Monoclinic NbNiGe2Si2 from first principles

NbNiGe2Si2 was built from TiNiGe2Si2 (C2; itself made from TiSi2 by substitution) by replacing Ti by Nb.

How was it computed?
PBEsol: plane-wave DFT, gave the structure
PET-OMat-S: machine-learned potential, relaxed for itself
r2SCAN: meta-GGA DFT, relaxed for itself

Computing times, on virtual CPUs of a shared Intel Xeon (Granite Rapids) server
Method | k-points | One run
PBEsol | 10×10×9 | 3.2 min on 2 CPUs
r2SCAN | 10×10×9 | 1.8 min on 2 CPUs
PET-OMat-S | n/a | under 1 s on 1 CPU
One run is the wall time to compute the 6-atom cell from scratch, at fixed geometry with those k-points, plus any analysis of its bands, orbitals and charges, which differs between methods.

A machine-learned potential finds that this structure, once disturbed, distorts and gains at least 49 meV per atom. The density of states is a broadened average over interpolated bands, and can be 20% or more from the value at the Fermi level itself. The properties listed below are for a state with no moment on Ni.

Where are the atoms?
Monoclinic, C2 (No. 5), with a = 4.756 Å, b = 8.105 Å, c = 5.095 Å, β = 117.8°
Si 2a (0, 0.824, 0), 2b (0, 0.584, 1/2)
Nb 2b (0, 0.253, 1/2)
Ni 2a (0, 0.507, 0)
Ge 2a (0, 0.165, 0), 2b (0, 0.917, 1/2)

What is known of its stability?
At 0 K, PET-OMat-S finds it unstable, with imaginary vibration at the zone centre (down to 63i cm⁻¹).

What does the calculation predict?
Property | PBEsol | PET-OMat-S | r2SCAN
Formation energy (eV/atom) | −0.101 | −0.031 | 0.075
Volume per atom (Å³) | 14.48 | 14.95 | 14.68
Density of states at E_F (states/eV per atom) | 0.59 | n/a | 0.56

It has no band gap in PBEsol.